Relaxed structures: In2GaAlO6

In In2GaAlO6, every O atom was replaced by S or Se. Each began in the structure of In2GaAlO6, and the atoms and the lattice relaxed within its symmetry.

In2GaAlS6 (R3), relaxed in PBEsol (VASP):
{"group": "R3", "cell": {"a": 6.34, "c": 16.967}, "sites": [["Al", "3a", 0, 0, 0.15], ["Ga", "3a", 0, 0, 0.3571], ["In", "3a", 0, 0, 0.6447], ["In", "3a", 0, 0, 0.8533], ["S", "9b", 0.0069, 0.6833, 0.7494], ["S", "9b", 0.0522, 0.3852, 0.9156]]}

In2GaAlSe6 (R3), relaxed in PBEsol (VASP):
{"group": "R3", "cell": {"a": 6.688, "c": 17.906}, "sites": [["Al", "3a", 0, 0, 0.15], ["Ga", "3a", 0, 0, 0.3571], ["In", "3a", 0, 0, 0.6444], ["In", "3a", 0, 0, 0.8523], ["Se", "9b", 0.007, 0.6862, 0.7494], ["Se", "9b", 0.052, 0.3835, 0.916]]}
